Computed properties of WVSeSTe2 (P3m1)

WVSeSTe2 was built from WVS2Te2 (P3m1; itself made from WS2 by substitution) by making a 1 + 1 superlattice of S and Se (0001) planes.

Method
GPAW relaxed the cell in PBE+D3(BJ), with GPAW's PBE PAW data sets, plane waves to 500 eV, Gaussian smearing of 0.1 eV, D3(BJ) dispersion. That geometry also served for r2SCAN (VASP). A copy was also relaxed with LDA (VASP).

Computing times, on virtual CPUs of a shared server
Method | k-points | One run
PBE+D3(BJ) (GPAW) | 12×12×3 | 1.7 min on 8 CPUs
LDA (VASP) | 12×12×3 | not given
r2SCAN (VASP) | 12×12×3 | not given
One run is the wall time to compute the 6-atom cell from scratch, at fixed geometry with those k-points, plus any analysis of its bands, orbitals and charges, which differs between methods.

The density of states is a broadened average over interpolated bands, and can be 20% or more from the value at the Fermi level itself. The formation energy's elemental references include the S8 molecule. The spins were started parallel, and another order may lie lower.

Structure
{"space_group": "P3m1 (No. 156)", "abc_angstrom": [3.357, 3.357, 12.802], "angles": [90, 90, 120], "sites": [["Se", "1b", 0.3333, 0.6667, 0.3771], ["S", "1c", 0.6667, 0.3333, 0.8761], ["V", "1c", 0.6667, 0.3333, 0.2585], ["Te", "1b", 0.3333, 0.6667, 0.1138], ["Te", "1c", 0.6667, 0.3333, 0.6126], ["W", "1b", 0.3333, 0.6667, 0.7618]]}

Properties
Formation energy (eV/atom): PBE+D3(BJ) gives −0.478, LDA gives −0.499
Spin moment per atom (μB): PBE+D3(BJ) gives 0.14, r2SCAN gives 0.16, LDA gives 0.11
Volume per atom (Å³): PBE+D3(BJ) gives 20.82, LDA gives 20.57
Density of states within 0.4 eV of E_F (states/eV per atom): PBE+D3(BJ) gives 0.33, r2SCAN gives 0.19, LDA gives 0.41

It has no band gap in PBE+D3(BJ), and the states at the Fermi level are mainly V d.